Crystal record: Sc2V3Si3 (Amm2)

The starting structure is that of Sc2Nb3Ge3 (Amm2), with Nb replaced by V, and Ge replaced by Si.

VASP relaxed the atoms and the lattice in PBE, with PBE PAW potentials (Si, Sc_sv, V_pv), a 520 eV cutoff, Gaussian smearing of 0.1 eV and 5×4×4 k-points along the computed cell's own vectors. The spins are collinear and spin–orbit coupling is left out, so no moment has an orbital part. An atom's moment is the part within a sphere round it, so the atoms' moments needn't add up to the cell's. In a test, a search of spin orders like the one below ended with antiparallel spins for three in four known antiferromagnets, and with parallel ones for seven in eight ferromagnets.

Computing times, on virtual CPUs of a shared server
Method | k-points | Work | Runs | Total CPU time
PBE (VASP) | 5×4×4 | 1 cell of 16 atoms, relaxed | 5 | 2.1 h
A total includes any relaxation, mostly from another method's geometry, and further runs for band edges, spin states, other properties or references, whose cells and meshes can differ.

The PBE formation energy is against the pure elements, each relaxed by the same method, and has no fitted corrections. In a test on known compounds, such values lay typically 0.05 eV per atom from measured enthalpies, and over 0.18 in one case of ten. It doesn't show whether the crystal is stable against other compounds.

Net spin moment of the 16-atom cell: PBE gives 0.44 μB
Formation energy: PBE gives −0.614 eV/atom
Volume: PBE gives 15.30 Å³ per atom

In PBE the state given has parallel spins, and no gap or one of under 0.1 eV. Its spins started with sizes of 2.5 μB on V. The crystal was first relaxed from a start with parallel spins, and two other patterns of signs were then tried at that geometry. The first state is the one given. The nearest other had no atom with a moment of 0.1 μB or more, with a net moment of 0.00 μB for this cell, and lay within 1 meV per atom of V of it, above or below. So small a difference leaves the true order open. The relaxation kept the symmetry of the atoms and their starting spins. Any distortions of under 0.02 Å were then averaged out.

The crystal is orthorhombic, Amm2 (No. 38), with a = 5.045 Å, b = 13.148 Å, c = 7.379 Å. These and the sites are of the conventional cell, and the computed one has 16 atoms.

Element | Site | Position | Spin moment in PBE (μB)
Si | 2a | 0, 0, 0.5909 | 0.00
Si | 4d | 0, 0.2007, 0.2015 | 0.00
Si | 2b | 1/2, 0, 0.3884 | 0.00
Si | 4e | 1/2, 0.2989, 0.3046 | 0.00
Sc | 2a | 0, 0, 0.2303 | 0.00
Sc | 4d | 0, 0.3757, 0.3762 | −0.01
Sc | 2b | 1/2, 0, 0.7616 | −0.02
V | 4e | 1/2, 0.1341, 0.1325 | 0.30
V | 8f | 0.2502, 0.1660, 0.4997 | −0.03